Relaxed structures: TiTaAl4

In TiTaAl4, every Ta atom was replaced by Nb or Mo. Each began in the structure of TiTaAl4, and the atoms and the lattice relaxed within its symmetry.

TiTaAl4 (Amm2), relaxed in MS-PBEl (VASP):
{"group": "Amm2", "cell": {"a": 4.002, "b": 3.926, "c": 12.185}, "sites": [["Al", "2a", 0, 0, 0.5008], ["Al", "2b", 0.5, 0, 0.0009], ["Al", "2b", 0.5, 0, 0.3261], ["Al", "2b", 0.5, 0, 0.6718], ["Ta", "2a", 0, 0, 0.8437], ["Ti", "2a", 0, 0, 0.1567]]}

TiTaAl4 (Amm2), relaxed in r2SCAN+SOC (our DFT code):
{"group": "Amm2", "cell": {"a": 3.979, "b": 3.912, "c": 12.163}, "sites": [["Al", "2a", 0, 0, 0.5012], ["Al", "2b", 0.5, 0, 0.0015], ["Al", "2b", 0.5, 0, 0.3254], ["Al", "2b", 0.5, 0, 0.6718], ["Ta", "2a", 0, 0, 0.8447], ["Ti", "2a", 0, 0, 0.1554]]}

TiTaAl4 (Amm2), relaxed in HSE12 (our DFT code):
{"group": "Amm2", "cell": {"a": 3.974, "b": 3.9, "c": 12.166}, "sites": [["Al", "2a", 0, 0, 0.5018], ["Al", "2b", 0.5, 0, 0.0018], ["Al", "2b", 0.5, 0, 0.3242], ["Al", "2b", 0.5, 0, 0.6723], ["Ta", "2a", 0, 0, 0.8454], ["Ti", "2a", 0, 0, 0.1544]]}

TiTaAl4 (Amm2), relaxed in HSE06 (our DFT code):
{"group": "Amm2", "cell": {"a": 3.981, "b": 3.906, "c": 12.178}, "sites": [["Al", "2a", 0, 0, 0.5017], ["Al", "2b", 0.5, 0, 0.0017], ["Al", "2b", 0.5, 0, 0.3244], ["Al", "2b", 0.5, 0, 0.6723], ["Ta", "2a", 0, 0, 0.8453], ["Ti", "2a", 0, 0, 0.1546]]}

TiNbAl4 (Amm2), relaxed in PBEsol (our DFT code):
{"group": "Amm2", "cell": {"a": 3.952, "b": 3.905, "c": 12.214}, "sites": [["Al", "2a", 0, 0, 0.5015], ["Al", "2b", 0.5, 0, 0.0022], ["Al", "2b", 0.5, 0, 0.3243], ["Al", "2b", 0.5, 0, 0.6718], ["Nb", "2a", 0, 0, 0.8464], ["Ti", "2a", 0, 0, 0.1538]]}

TiNbAl4 (Amm2), relaxed in LDA (Quantum ESPRESSO):
{"group": "Amm2", "cell": {"a": 3.914, "b": 3.869, "c": 12.118}, "sites": [["Al", "2a", 0, 0, 0.5018], ["Al", "2b", 0.5, 0, 0.0025], ["Al", "2b", 0.5, 0, 0.3238], ["Al", "2b", 0.5, 0, 0.6718], ["Nb", "2a", 0, 0, 0.8466], ["Ti", "2a", 0, 0, 0.1535]]}

TiNbAl4 (Amm2), relaxed in MS-PBEl (VASP):
{"group": "Amm2", "cell": {"a": 3.987, "b": 3.933, "c": 12.269}, "sites": [["Al", "2a", 0, 0, 0.5013], ["Al", "2b", 0.5, 0, 0.0019], ["Al", "2b", 0.5, 0, 0.3249], ["Al", "2b", 0.5, 0, 0.6713], ["Nb", "2a", 0, 0, 0.8456], ["Ti", "2a", 0, 0, 0.155]]}

TiNbAl4 (Amm2), relaxed in r2SCAN+SOC (our DFT code):
{"group": "Amm2", "cell": {"a": 3.967, "b": 3.919, "c": 12.241}, "sites": [["Al", "2a", 0, 0, 0.5016], ["Al", "2b", 0.5, 0, 0.0023], ["Al", "2b", 0.5, 0, 0.3245], ["Al", "2b", 0.5, 0, 0.6713], ["Nb", "2a", 0, 0, 0.8463], ["Ti", "2a", 0, 0, 0.1539]]}

TiNbAl4 (Amm2), relaxed in HSE12 (our DFT code):
{"group": "Amm2", "cell": {"a": 3.956, "b": 3.902, "c": 12.227}, "sites": [["Al", "2a", 0, 0, 0.5019], ["Al", "2b", 0.5, 0, 0.0024], ["Al", "2b", 0.5, 0, 0.3236], ["Al", "2b", 0.5, 0, 0.6719], ["Nb", "2a", 0, 0, 0.8469], ["Ti", "2a", 0, 0, 0.1532]]}

TiNbAl4 (Amm2), relaxed in HSE06 (our DFT code):
{"group": "Amm2", "cell": {"a": 3.962, "b": 3.909, "c": 12.246}, "sites": [["Al", "2a", 0, 0, 0.5018], ["Al", "2b", 0.5, 0, 0.0023], ["Al", "2b", 0.5, 0, 0.3237], ["Al", "2b", 0.5, 0, 0.672], ["Nb", "2a", 0, 0, 0.8469], ["Ti", "2a", 0, 0, 0.1533]]}

TiMoAl4 (Amm2), relaxed in r2SCAN+SOC (our DFT code):
{"group": "Amm2", "cell": {"a": 3.918, "b": 3.868, "c": 12.099}, "sites": [["Al", "2a", 0, 0, 0.4996], ["Al", "2b", 0.5, 0, 0.3251], ["Al", "2b", 0.5, 0, 0.6732], ["Al", "2b", 0.5, 0, 0.9987], ["Mo", "2a", 0, 0, 0.8489], ["Ti", "2a", 0, 0, 0.1545]]}

TiMoAl4 (Amm2), relaxed in HSE06 (our DFT code):
{"group": "Amm2", "cell": {"a": 3.826, "b": 3.884, "c": 12.316}, "sites": [["Al", "2a", 0, 0, 0.499], ["Al", "2b", 0.5, 0, 0.3251], ["Al", "2b", 0.5, 0, 0.6804], ["Al", "2b", 0.5, 0, 0.9998], ["Mo", "2a", 0, 0, 0.1459], ["Ti", "2a", 0, 0, 0.8497]]}
